Relaxed structures: LiScO2

Films of LiScO2 with (001) faces were cut to different thicknesses. Each has the bulk's composition, and bare surfaces. The in-plane lattice was held at the bulk's, and all atoms relaxed.

LiScO2 (P41212), relaxed in r2SCAN (VASP):
{"group": "P4_12_12", "cell": {"a": 5.595, "c": 6.588}, "sites": [["Li", "4a", 0.1858, 0.1858, 0.5], ["O", "8b", 0.1866, 0.8129, 0.4958], ["Sc", "4a", 0.168, 0.168, 0]]}

The (001) surface of LiScO2 (P41212), 4.9 Å film, relaxed in r2SCAN (VASP):
12
Lattice="5.5964 0 0 0 5.5964 0 0 0 16.3574" pbc="T T F"
Sc 3.743 1.897 6.446
O 3.795 3.742 6.546
O 1.794 1.76 6.578
Li 1.903 3.745 6.813
O 4.568 1.084 8.048
Sc 0.955 0.955 8.179
Li 4.508 4.508 8.179
O 1.084 4.568 8.31
Li 3.745 1.903 9.545
O 1.76 1.794 9.779
O 3.742 3.795 9.811
Sc 1.897 3.743 9.911

The (001) surface of LiScO2 (P41212), 4.9 Å film, relaxed in PBEsol (VASP):
12
Lattice="5.5752 0 0 0 5.5752 0 0 0 16.3574" pbc="T T F"
Sc 3.735 1.877 6.448
O 3.796 3.712 6.543
O 1.797 1.739 6.582
Li 1.904 3.725 6.819
O 4.557 1.079 8.045
Sc 0.955 0.955 8.179
Li 4.49 4.49 8.179
O 1.079 4.557 8.313
Li 3.725 1.904 9.538
O 1.739 1.797 9.775
O 3.712 3.796 9.814
Sc 1.877 3.735 9.909

The (001) surface of LiScO2 (P41212), 6.6 Å film, relaxed in r2SCAN (VASP):
16
Lattice="5.5964 0 0 0 5.5964 0 0 0 18.0035" pbc="T T F"
Sc 3.707 1.913 6.502
O 1.752 1.775 6.563
O 3.749 3.762 6.587
Li 1.847 3.761 6.732
O 4.545 1.094 8.079
Li 4.545 4.541 8.133
Sc 0.928 0.964 8.164
O 1.04 4.577 8.221
O 1.758 1.779 9.783
Sc 1.87 3.762 9.839
Li 3.849 1.743 9.871
O 3.85 3.892 9.924
Li 0.952 0.963 11.271
O 4.645 0.964 11.417
O 1.046 4.573 11.44
Sc 4.687 4.711 11.502

The (001) surface of LiScO2 (P41212), 6.6 Å film, relaxed in PBEsol (VASP):
16
Lattice="5.5752 0 0 0 5.5752 0 0 0 18.0035" pbc="T T F"
Sc 3.701 1.9 6.503
O 1.757 1.761 6.567
O 3.749 3.741 6.581
Li 1.848 3.744 6.739
O 4.537 1.099 8.077
Li 4.523 4.521 8.136
Sc 0.932 0.966 8.165
O 1.042 4.568 8.225
O 1.746 1.78 9.778
Sc 1.856 3.753 9.839
Li 3.84 1.734 9.868
O 3.826 3.886 9.926
Li 0.94 0.957 11.264
O 4.614 0.953 11.422
O 1.031 4.549 11.436
Sc 4.662 4.688 11.501

The (001) surface of LiScO2 (P41212), 8.2 Å film, relaxed in r2SCAN (VASP):
20
Lattice="5.5964 0 0 0 5.5964 0 0 0 19.6496" pbc="T T F"
Sc 3.697 1.881 6.502
O 1.745 1.755 6.578
O 3.751 3.732 6.551
Li 1.846 3.751 6.722
O 4.532 1.079 8.097
Li 4.547 4.496 8.101
Sc 0.919 0.946 8.181
O 1.026 4.556 8.209
O 1.73 1.765 9.794
Li 3.826 1.771 9.825
Sc 1.853 3.744 9.825
O 3.832 3.867 9.855
O 1.04 4.57 11.441
Li 1.101 1.049 11.548
Sc 4.65 4.677 11.469
O 4.518 1.065 11.553
Li 1.846 3.75 12.928
O 1.865 1.845 13.099
Sc 3.715 1.899 13.147
O 3.841 3.851 13.072

The (001) surface of LiScO2 (P41212), 8.2 Å film, relaxed in PBEsol (VASP):
20
Lattice="5.5752 0 0 0 5.5752 0 0 0 19.6496" pbc="T T F"
Sc 3.685 1.868 6.507
O 1.744 1.738 6.585
O 3.74 3.709 6.55
Li 1.838 3.723 6.731
O 4.518 1.077 8.097
Li 4.515 4.49 8.101
Sc 0.918 0.945 8.185
O 1.023 4.545 8.215
O 1.716 1.765 9.793
Li 3.813 1.762 9.825
Sc 1.84 3.735 9.825
O 3.81 3.859 9.857
O 1.031 4.553 11.435
Li 1.085 1.06 11.548
Sc 4.63 4.657 11.464
O 4.499 1.057 11.553
Li 1.853 3.737 12.919
O 1.866 1.835 13.099
Sc 3.708 1.89 13.142
O 3.837 3.831 13.065

The (001) surface of LiScO2 (P41212), 9.9 Å film, relaxed in r2SCAN (VASP):
24
Lattice="5.5964 0 0 0 5.5964 0 0 0 21.2956" pbc="T T F"
Sc 3.717 1.859 6.49
O 3.761 3.709 6.544
O 1.767 1.727 6.589
Li 1.856 3.704 6.744
O 4.553 1.055 8.082
Li 4.553 4.491 8.082
Sc 0.94 0.922 8.193
O 1.041 4.534 8.222
O 1.748 1.745 9.814
Li 3.847 1.758 9.793
Sc 1.865 3.729 9.847
O 3.847 3.844 9.843
Sc 4.663 4.666 11.448
Li 1.049 1.04 11.503
O 4.546 1.053 11.482
O 1.048 4.55 11.453
Sc 3.738 1.876 13.103
O 3.839 3.861 13.074
O 1.755 1.743 13.214
Li 1.755 3.904 13.213
Li 4.654 4.69 14.552
O 4.565 1.071 14.706
Sc 0.919 0.939 14.806
O 0.963 4.686 14.751

The (001) surface of LiScO2 (P41212), 9.9 Å film, relaxed in PBEsol (VASP):
24
Lattice="5.5752 0 0 0 5.5752 0 0 0 21.2956" pbc="T T F"
Sc 3.704 1.85 6.496
O 3.759 3.691 6.543
O 1.764 1.72 6.594
Li 1.858 3.704 6.745
O 4.539 1.058 8.082
Li 4.53 4.472 8.097
Sc 0.937 0.928 8.193
O 1.041 4.529 8.228
O 1.731 1.747 9.81
Li 3.83 1.751 9.791
Sc 1.852 3.721 9.846
O 3.823 3.835 9.849
O 1.036 4.528 11.447
Sc 4.639 4.642 11.45
Li 1.042 1.036 11.504
O 4.518 1.041 11.485
Sc 3.725 1.859 13.103
O 3.828 3.834 13.068
O 1.752 1.73 13.214
Li 1.742 3.891 13.199
Li 4.645 4.658 14.551
O 4.552 1.067 14.702
Sc 0.917 0.938 14.8
O 0.971 4.671 14.753
